Tetragonal WFeIr2 from first principles

This crystal was modelled from NbFeIr2 (P4/mmm) by replacing Nb by W.

PBEsol: plane-wave DFT (our DFT code), gave the structure
HSE06: hybrid DFT (our DFT code), relaxed for itself
r2SCAN+SOC: meta-GGA DFT (VASP), at the PBEsol geometry
MACE-MPA-0: machine-learned potential, relaxed for itself

Computing times, on virtual CPUs of a shared AMD EPYC server
Method | k-points | One run
PBEsol (our DFT code) | 10×10×11 | 24 s on 1 CPU
r2SCAN+SOC (VASP) | 10×10×11 | not given
mTASK (VASP) | 10×10×11 | not given
r2SCAN (VASP) | 10×10×11 | not given
HSE06 (our DFT code) | 8×8×9 | 32 s on 4 CPUs
RPA@PBEsol (VASP) | n/a | not given
MACE-MPA-0 | n/a | under 1 s on 1 CPU
PBEsol+DMFT (w2dynamics) | 16×16×16 | not given
One run is the wall time to compute the 4-atom cell from scratch, at fixed geometry with those k-points, plus any analysis of its bands, orbitals and charges, which differs between methods. The RPA's time for a cell covers about twenty starts of its program, on the primitive cell and several k-meshes, which count as one run. DMFT's k-points and times are for primitive cells, which can have fewer atoms, and one run covers its bands and all the iterations of its loop.

The properties listed below are for a state with no moment on Fe. The Fermi velocity is from interpolated bands, which at times puts it 10 to 20% too low. HSE06 tends to make a metal's bands too wide and its moments too large, so a GGA is often nearer to measurement. The density of states is a broadened average over interpolated bands, and can be 20% or more from the value at the Fermi level itself.

data_WFeIr2
_symmetry_space_group_name_H-M 'P4/mmm'
_symmetry_Int_Tables_number 123
_cell_length_a 3.769
_cell_length_b 3.769
_cell_length_c 3.775
_cell_angle_alpha 90
_cell_angle_beta 90
_cell_angle_gamma 90
loop_
_atom_site_label
_atom_site_fract_x
_atom_site_fract_y
_atom_site_fract_z
Fe1 0.5 0.5 0
W1 0 0 0
Ir1 0 0.5 0.5

Property | PBEsol | HSE06 | r2SCAN+SOC | MACE-MPA-0
Formation energy (eV/atom) | −0.235 | 0.104 | n/a | −0.198
Volume per atom (Å³) | 13.40 | 13.40 | n/a | 13.95
Bulk modulus (GPa) | 361 | 364 | n/a | 313
Density of states at E_F (states/eV per atom) | 0.62 | 0.30 | 0.51 | n/a
Shear modulus (GPa) | 223 | 238 | n/a | 194
Debye temperature from elasticity (K) | 472 | 487 | n/a | 443
Highest phonon at Γ (cm⁻¹) | 214 | 261 | n/a | 211
Mean Fermi velocity (10⁵ m/s) | 4.1 | 5.5 | n/a | n/a

It has no band gap in PBEsol, and the states at the Fermi level are mainly Fe d and Ir d. It has none in HSE06 either. Dynamical mean-field theory (PBEsol+DMFT in w2dynamics; U = 6.6 eV and J = 0.82 eV on Fe d) describes the paramagnet at 600 K. Such results depend on U and J. The paramagnet is a Fermi liquid. It has a mass enhancement of 1.3 and no large unscreened d moment.

At 0 K, PBEsol finds no imaginary vibration at the zone centre. The RPA's numerical error is about 5 meV per atom in a crystal with a clear gap and 15 in one without (40 in a magnetic metal), or at times three times that, so it doesn't resolve smaller differences. Its formation energies count from magnetic elements whose own energies can be 0.1 to 0.2 eV per atom off. In RPA@PBEsol (VASP), at the PBEsol geometry and so with some strain energy, this crystal's formation energy from the elements is −0.192 eV/atom.